BaPdAlSi2 (I-4m2)

This crystal was derived from CaPdAlSi2 (I-4m2) by replacing Ca by Ba.

How was it computed?
r2SCAN: meta-GGA DFT (our DFT code), gave the structure
PBEsol: plane-wave DFT (our DFT code), relaxed for itself

Computing times, on virtual CPUs of a shared Intel Xeon server
Method | k-points | One run
r2SCAN (our DFT code) | 10×10×10 | 2.5 min on 1 CPU
PBEsol (our DFT code) | 10×10×10 | 84 s on 1 CPU
r2SCAN+rVV10 (VASP) | 10×10×10 | not given
HSE06 (our DFT code) | 8×8×8 | 2.2 min on 4 CPUs
One run is the wall time to compute the 5-atom cell from scratch, at fixed geometry with those k-points, plus any analysis of its bands, orbitals and charges, which differs between methods.

The plasma energy is the unscreened one, from the bands' slopes on the Fermi surface, which was sampled on a fine grid of its own, and not on the k-mesh. It is not the plasmon's energy, which is shifted by transitions between bands. Among metals that have been measured, Drude fits to optical data mostly come within 10% of such values for simple and noble metals. They are up to about 40% lower for transition metals and their compounds, and lower still for strongly correlated ones. The mean over directions is a root mean square. The resistivity is only the part that phonons cause in a perfect, ordered crystal, by the Boltzmann equation with harmonic phonons and no thermal expansion. In tests, half of 74 compounds measured 1.1 to 2 times r2SCAN's value, or 1.2 to 2.1 times PBEsol's, in part from their defects. A quarter measured more, carbides often several times as much, and a few about a third less than was computed. The mean over directions is the inverse of the mean conductivity, and is near a polycrystal's value.

Where are the atoms?
data_BaPdAlSi2
_symmetry_space_group_name_H-M 'I-4m2'
_symmetry_Int_Tables_number 119
_cell_length_a 4.336
_cell_length_b 4.336
_cell_length_c 10.719
_cell_angle_alpha 90
_cell_angle_beta 90
_cell_angle_gamma 90
loop_
_atom_site_label
_atom_site_fract_x
_atom_site_fract_y
_atom_site_fract_z
Al1 0 0.5 0.25
Si1 0 0 0.3783
Ba1 0 0 0
Pd1 0.5 0 0.25

What does the calculation predict?
Method | Formation energy (eV/atom) | Volume per atom (Å³) | Resistivity from phonons at 300 K (mean over directions), in μΩ cm | Drude plasma energy (mean over directions), in eV
r2SCAN | −0.549 | 20.15 | 35.4 | 4.14
PBEsol | −0.587 | 19.50 | 25.2 | 4.07

It has no band gap in r2SCAN. It has none in HSE06 either.

What is known of its stability?
At 0 K, r2SCAN finds no imaginary vibration in a supercell of 320 atoms, though the machine-learned potential SevenNet-0 finds it unstable, with imaginary vibration at the zone centre (down to 36i cm⁻¹).